Crystal record: Zn3Al2O6 (R3m)

Zn3Al2O6 was built from Zn3In2O6 (R3m) by replacing In by Al.

We optimised the atoms and lattice with plane-wave PBEsol in VASP, keeping the symmetry. We then ran r2SCAN (VASP) on the result. For comparison we relaxed it with the machine-learned potential SevenNet-l3i5.

Computing times, on virtual CPUs of a shared server
Method | k-points | One run
PBEsol (VASP) | 8×8×8 | 3.2 min on 1 CPU
r2SCAN (VASP) | 8×8×8 | 4.9 min on 6 CPUs
SevenNet-l3i5 | n/a | 1 s on 1 CPU
One run is the wall time to compute the 11-atom cell from scratch, at fixed geometry with those k-points, plus any analysis of its bands, orbitals and charges, which differs between methods.

The crystal is trigonal (R3m). Its primitive cell in extended XYZ format, in Å:
11
Lattice="-3.1097 0 0 1.5549 -2.6931 0 1.5549 0.8977 13.8066" pbc="T T T"
O 0 0 3.7
O 0 -1.795 10.258
O 0 -1.795 5.618
O 0 0 7.541
O 0 -1.795 0.982
O 0 0 12.971
Zn 0 -1.795 2.956
Zn 0 0 11.005
Zn 0 -1.795 8.297
Al 0 0 0.078
Al 0 0 5.626

Zn has 4 O at 1.94 to 1.97 Å.

Band gap (eV): PBEsol gives 1.62, r2SCAN gives 2.20
Formation energy (eV/atom): PBEsol gives −2.169, SevenNet-l3i5 gives −2.086
Volume per atom (Å³): PBEsol gives 10.51, SevenNet-l3i5 gives 10.90
Bulk modulus (GPa): SevenNet-l3i5 gives 165
Harmonic-mean electron mass (m_e): PBEsol gives 0.283
Harmonic-mean hole mass (m_e): PBEsol gives 1.27

In PBEsol the gap is direct; the valence edge is mainly O p and Zn d; the conduction edge is mainly O s and Zn s.

At 0 K, SevenNet-l3i5 finds no imaginary vibration in a supercell of 44 atoms.